Relaxed structures: CdHgSTe

The amount of P in CdHgSTe was varied, by putting it in place of one Te atom in cells of 32 and 16 atoms. In each cell the atoms and the lattice relaxed.

P substituting for Te in CdHgSTe (Pmm2), 12.5% P, relaxed in PBEsol (VASP):
{"group": "Fmm2", "cell": {"a": 17.377, "b": 17.398, "c": 12.232}, "sites": [["Cd", "8d", 0.1158, 0, 0.6265], ["Cd", "8d", 0.1249, 0, 0.1433], ["Cd", "16e", 0.1234, 0.2476, 0.141], ["Hg", "8c", 0, 0.1096, 0.3814], ["Hg", "8c", 0, 0.125, 0.857], ["Hg", "16e", 0.249, 0.1244, 0.8585], ["P", "4a", 0, 0, 0.5058], ["S", "16e", 0.1227, 0.1243, 0.2527], ["S", "16e", 0.1247, 0.124, 0.7433], ["Te", "4a", 0, 0, 0.9995], ["Te", "8b", 0.25, 0.25, 0.0003], ["Te", "8c", 0, 0.2492, 0.4968], ["Te", "8d", 0.25, 0, 0.0008]]}

P substituting for Te in CdHgSTe (Pmm2), 25% P, relaxed in PBEsol (VASP):
16
Lattice="4.2983 4.2029 6.2466 -4.2983 4.2029 -6.2466 -4.2983 -4.2029 6.2466" pbc="T T T"
Hg -2.149 2.395 -3.11
Hg -2.149 6.011 -3.11
P -2.149 4.203 -1.441
Cd -4.167 4.203 0.064
Cd -0.131 4.203 0.064
Cd -4.262 0 0.18
Cd -0.036 0 0.18
S -4.353 2.121 1.555
S 0.055 2.121 1.555
S 0.055 6.285 1.555
Hg -2.149 2.088 2.841
Te 2.149 4.203 4.634
Te -2.149 0 4.691
Te -2.149 4.203 4.686
S -0.055 2.082 7.802
Hg 2.149 2.115 9.087
